Relaxed structures: KAcSeTe

One point defect at a time was put into KAcSeTe: Ac-on-K antisite; Te vacancy; Se-on-Te antisite. The perfect cell has 28 atoms. Its lattice was held, and the atoms relaxed.

A neutral Ac-on-K antisite in KAcSeTe (R3m), 28-atom cell, spin-polarized, relaxed in r2SCAN (VASP):
{"group": "R3", "cell": {"a": 12.447, "c": 23.83}, "sites": [["Ac", "3a", 0, 0, 0.3653], ["Ac", "3a", 0, 0, 0.8556], ["Ac", "9b", 0.0432, 0.2382, 0.033], ["Ac", "9b", 0.1381, 0.7108, 0.3655], ["K", "9b", 0.0473, 0.2341, 0.5229], ["K", "9b", 0.1447, 0.7119, 0.8562], ["Se", "3a", 0, 0, 0.0987], ["Se", "9b", 0.0419, 0.2254, 0.7729], ["Se", "9b", 0.1444, 0.7174, 0.0993], ["Te", "3a", 0, 0, 0.6194], ["Te", "9b", 0.0486, 0.2402, 0.2848], ["Te", "9b", 0.1459, 0.7094, 0.6137]]}

A neutral Ac-on-K antisite in KAcSeTe (R3m), 28-atom cell, spin-polarized, relaxed in PBEsol (VASP):
{"group": "R3", "cell": {"a": 12.285, "c": 23.573}, "sites": [["Ac", "3a", 0, 0, 0.1445], ["Ac", "3a", 0, 0, 0.6346], ["Ac", "9b", 0.0437, 0.8043, 0.3011], ["Ac", "9b", 0.1375, 0.4285, 0.6335], ["K", "9b", 0.0456, 0.8115, 0.8105], ["K", "9b", 0.147, 0.4323, 0.1436], ["Se", "3a", 0, 0, 0.9016], ["Se", "9b", 0.0512, 0.8113, 0.5676], ["Se", "9b", 0.1497, 0.4417, 0.8938], ["Te", "3a", 0, 0, 0.3805], ["Te", "9b", 0.0419, 0.8124, 0.0529], ["Te", "9b", 0.1419, 0.4263, 0.382]]}

A neutral Te vacancy in KAcSeTe (R3m), 28-atom cell, spin-polarized, relaxed in r2SCAN (VASP):
{"group": "R3", "cell": {"a": 12.447, "c": 23.83}, "sites": [["Ac", "3a", 0, 0, 0.3653], ["Ac", "9b", 0.0511, 0.2394, 0.0326], ["Ac", "9b", 0.15, 0.7123, 0.3665], ["K", "3a", 0, 0, 0.8574], ["K", "9b", 0.0454, 0.2349, 0.523], ["K", "9b", 0.1433, 0.7151, 0.8569], ["Se", "3a", 0, 0, 0.099], ["Se", "9b", 0.0481, 0.2431, 0.7673], ["Se", "9b", 0.1391, 0.7092, 0.0987], ["Te", "9b", 0.0507, 0.2419, 0.2849], ["Te", "9b", 0.1427, 0.7191, 0.6183]]}

A neutral Te vacancy in KAcSeTe (R3m), 28-atom cell, spin-polarized, relaxed in PBEsol (VASP) (doubtful):
{"group": "R3", "cell": {"a": 12.285, "c": 23.573}, "sites": [["Ac", "3a", 0, 0, 0.6362], ["Ac", "9b", 0.0479, 0.8078, 0.2981], ["Ac", "9b", 0.1435, 0.4289, 0.6344], ["K", "3a", 0, 0, 0.1425], ["K", "9b", 0.0486, 0.8114, 0.81], ["K", "9b", 0.1416, 0.4278, 0.1447], ["Se", "3a", 0, 0, 0.9004], ["Se", "9b", 0.0452, 0.8092, 0.5665], ["Se", "9b", 0.1425, 0.4284, 0.9001], ["Te", "9b", 0.0505, 0.8076, 0.0488], ["Te", "9b", 0.1418, 0.4236, 0.3824]]}

A neutral Se-on-Te antisite in KAcSeTe (R3m), 28-atom cell, relaxed in r2SCAN (VASP):
{"group": "R3", "cell": {"a": 12.447, "c": 23.83}, "sites": [["Ac", "3a", 0, 0, 0.3648], ["Ac", "9b", 0.0492, 0.2392, 0.0327], ["Ac", "9b", 0.1472, 0.7132, 0.3646], ["K", "3a", 0, 0, 0.8567], ["K", "9b", 0.0459, 0.2294, 0.5254], ["K", "9b", 0.143, 0.7157, 0.856], ["Se", "3a", 0, 0, 0.0989], ["Se", "3a", 0, 0, 0.6277], ["Se", "9b", 0.0471, 0.2391, 0.7661], ["Se", "9b", 0.1416, 0.7116, 0.0987], ["Te", "9b", 0.0487, 0.2397, 0.2839], ["Te", "9b", 0.1432, 0.716, 0.6179]]}

A neutral Se-on-Te antisite in KAcSeTe (R3m), 28-atom cell, relaxed in PBEsol (VASP):
{"group": "R3", "cell": {"a": 12.285, "c": 23.573}, "sites": [["Ac", "3a", 0, 0, 0.635], ["Ac", "9b", 0.0465, 0.8137, 0.302], ["Ac", "9b", 0.1434, 0.4275, 0.6339], ["K", "3a", 0, 0, 0.1433], ["K", "9b", 0.0491, 0.8096, 0.8106], ["K", "9b", 0.1498, 0.4372, 0.1411], ["Se", "3a", 0, 0, 0.3724], ["Se", "3a", 0, 0, 0.9013], ["Se", "9b", 0.0446, 0.808, 0.5682], ["Se", "9b", 0.1413, 0.4275, 0.9007], ["Te", "9b", 0.0492, 0.8101, 0.0488], ["Te", "9b", 0.1425, 0.4272, 0.3827]]}
